Relaxed structures: ScPd5I2

Sheets with different numbers of (001) layers were taken from layered ScPd5I2, stacked as in the bulk. Indices refer to the conventional cell of the ordered crystal (I4/mmm). Each sheet stands free in vacuum, and its atoms and in-plane lattice relaxed.

A sheet of ScPd5I2 (I4/mmm), 1 layer, relaxed in PBE+D3(BJ) (VASP):
8
Lattice="4.0492 0 0 0 4.0492 0 0 0 20.4288" pbc="T T F"
I 0 0 6.479
Pd 2.025 0 8.333
Pd 0 2.025 8.333
Pd 0 0 10.214
Sc 2.025 2.025 10.214
Pd 2.025 0 12.096
Pd 0 2.025 12.096
I 0 0 13.95

A sheet of ScPd5I2 (I4/mmm), 2 layers, relaxed in PBE+D3(BJ) (VASP):
16
Lattice="4.0475 0 0 0 4.0475 0 0 0 30.1894" pbc="T T F"
I 0 0 6.478
Pd 2.024 0 8.337
Pd 0 2.024 8.337
Pd 0 0 10.225
Sc 2.024 2.024 10.212
Pd 2.024 0 12.11
Pd 0 2.024 12.11
I 0 0 13.929
I 2.024 2.024 16.26
Pd 2.024 0 18.079
Pd 0 2.024 18.079
Sc 0 0 19.977
Pd 2.024 2.024 19.964
Pd 2.024 0 21.852
Pd 0 2.024 21.852
I 2.024 2.024 23.711
